Relaxed structures: MgPtGa

The crystal structure of MgPtGa was changed from I4mm to P63/mmc, P-62m or P-6m2. The composition was held, and the atoms and the lattice relaxed within each structure's symmetry.

MgPtGa (I4mm), relaxed in r2SCAN (VASP):
{"group": "I4mm", "cell": {"a": 3.331, "c": 8.505}, "sites": [["Ga", "2a", 0, 0, 0.3187], ["Mg", "2a", 0, 0, 0.9987], ["Pt", "2a", 0, 0, 0.6686]]}

MgPtGa (I4mm), relaxed in revTPSS (VASP):
{"group": "I4mm", "cell": {"a": 3.303, "c": 8.602}, "sites": [["Ga", "2a", 0, 0, 0.3178], ["Mg", "2a", 0, 0, 0.9982], ["Pt", "2a", 0, 0, 0.6699]]}

MgPtGa (I4mm), relaxed in SCAN+rVV10 (VASP):
{"group": "I4mm", "cell": {"a": 3.306, "c": 8.358}, "sites": [["Ga", "2a", 0, 0, 0.3184], ["Mg", "2a", 0, 0, 0.9991], ["Pt", "2a", 0, 0, 0.6685]]}

MgPtGa (I4mm), relaxed in LDA (SIESTA):
{"group": "I4mm", "cell": {"a": 3.292, "c": 8.489}, "sites": [["Ga", "2a", 0, 0, 0.3188], ["Mg", "2a", 0, 0, 0.9984], ["Pt", "2a", 0, 0, 0.6687]]}

MgPtGa (P63/mmc), unstable to distortion according to a learned potential, relaxed in r2SCAN (VASP):
{"group": "P6_3/mmc", "cell": {"a": 4.369, "c": 5.865}, "sites": [["Ga", "2d", "1/3", "2/3", 0.75], ["Mg", "2a", 0, 0, 0], ["Pt", "2c", "1/3", "2/3", 0.25]]}

MgPtGa (P63/mmc), unstable to distortion according to a learned potential, relaxed in PBEsol (VASP):
{"group": "P6_3/mmc", "cell": {"a": 4.366, "c": 5.808}, "sites": [["Ga", "2d", "1/3", "2/3", 0.75], ["Mg", "2a", 0, 0, 0], ["Pt", "2c", "1/3", "2/3", 0.25]]}

MgPtGa (P63/mmc), unstable to distortion according to a learned potential, relaxed in SCAN+rVV10 (VASP):
{"group": "P6_3/mmc", "cell": {"a": 4.312, "c": 5.833}, "sites": [["Ga", "2d", "1/3", "2/3", 0.75], ["Mg", "2a", 0, 0, 0], ["Pt", "2c", "1/3", "2/3", 0.25]]}

MgPtGa (P-62m), relaxed in r2SCAN (VASP):
{"group": "P-62m", "cell": {"a": 6.866, "c": 3.702}, "sites": [["Ga", "3g", 0, 0.2632, 0.5], ["Mg", "3f", 0, 0.5982, 0], ["Pt", "1a", 0, 0, 0], ["Pt", "2d", "1/3", "2/3", 0.5]]}

MgPtGa (P-62m), relaxed in PBEsol (VASP):
{"group": "P-62m", "cell": {"a": 6.859, "c": 3.684}, "sites": [["Ga", "3g", 0, 0.263, 0.5], ["Mg", "3f", 0, 0.5979, 0], ["Pt", "1a", 0, 0, 0], ["Pt", "2d", "1/3", "2/3", 0.5]]}

MgPtGa (P-62m), relaxed in SCAN+rVV10 (VASP):
{"group": "P-62m", "cell": {"a": 6.781, "c": 3.662}, "sites": [["Ga", "3g", 0, 0.2633, 0.5], ["Mg", "3f", 0, 0.5974, 0], ["Pt", "1a", 0, 0, 0], ["Pt", "2d", "1/3", "2/3", 0.5]]}

MgPtGa (P-6m2), relaxed in r2SCAN (VASP):
{"group": "P-6m2", "cell": {"a": 4.348, "c": 2.983}, "sites": [["Ga", "1f", "2/3", "1/3", 0.5], ["Mg", "1a", 0, 0, 0], ["Pt", "1d", "1/3", "2/3", 0.5]]}

MgPtGa (P-6m2), relaxed in PBEsol (VASP):
{"group": "P-6m2", "cell": {"a": 4.347, "c": 2.953}, "sites": [["Ga", "1f", "2/3", "1/3", 0.5], ["Mg", "1a", 0, 0, 0], ["Pt", "1d", "1/3", "2/3", 0.5]]}

MgPtGa (P-6m2), relaxed in SCAN+rVV10 (VASP):
{"group": "P-6m2", "cell": {"a": 4.297, "c": 2.954}, "sites": [["Ga", "1f", "2/3", "1/3", 0.5], ["Mg", "1a", 0, 0, 0], ["Pt", "1d", "1/3", "2/3", 0.5]]}

MgPtGa (P-6m2), relaxed in LDA (SIESTA):
{"group": "P-6m2", "cell": {"a": 4.334, "c": 2.91}, "sites": [["Ga", "1f", "2/3", "1/3", 0.5], ["Mg", "1a", 0, 0, 0], ["Pt", "1d", "1/3", "2/3", 0.5]]}
